Crystal record: MgLu4Ni (F-43m)

The starting structure is Materials Project mp-1211003.

Method
VASP relaxed the atoms and the lattice in PBE, with PBE PAW potentials (Mg, Ni_pv, Lu_3), a 520 eV cutoff, Gaussian smearing of 0.1 eV and 4×4×4 k-points along the computed cell's own vectors. The spins are collinear and spin–orbit coupling is left out, so no moment has an orbital part. An atom's moment is the part within a sphere round it, so the atoms' moments needn't add up to the cell's.

Computing times, on virtual CPUs of a shared Intel Xeon server
Method | k-points | Work | Runs | Total CPU time
PBE (VASP) | 4×4×4 | 1 cell of 24 atoms, relaxed | 4 | 6 h
A total includes any relaxation, mostly from another method's geometry, and further runs for band edges, spin states, other properties or references, whose cells and meshes can differ.

The PBE formation energy is against the pure elements, each relaxed by the same method, and has no fitted corrections. In a test on known compounds, such values lay typically 0.05 eV per atom from measured enthalpies, and over 0.18 in one case of ten. It doesn't show whether the crystal is stable against other compounds.

Results
Net spin moment of the 24-atom cell: PBE gives 0.00 μB
Formation energy: PBE gives −0.222 eV/atom
Volume: PBE gives 24.61 Å³ per atom

In PBE the state given has no atom with a moment of 0.1 μB or more, and no gap or one of under 0.1 eV. Its spins started with sizes of 1.5 μB on Ni. The crystal was first relaxed from a start with parallel spins, and two other patterns of signs were then tried at that geometry. Both ended with much the same moments as the first. An order that wasn't tried may lie lower. The relaxation kept the symmetry of the atoms and their starting spins. Any distortions of under 0.02 Å were then averaged out.

Structure
The crystal is cubic, F-43m (No. 216), with a = 13.319 Å. These and the sites are of the conventional cell, and the computed one has 24 atoms.

Element | Site | Position | Spin moment in PBE (μB)
Mg | 16e | 0.0796, 0.0796, 0.4204 | 0.00
Ni | 16e | 0.1416, 0.1416, 0.8584 | 0.00
Lu | 16e | 0.1545, 0.1545, 0.6545 | 0.00
Lu | 24f | 0, 0, 0.1872 | 0.00
Lu | 24g | 0.0645, 1/4, 1/4 | 0.00

Experiment
The measured lattice constant a is 13.367 Å (Tuncel et al., 2009; the middle of 3 reports), while PBE gives 13.319 Å.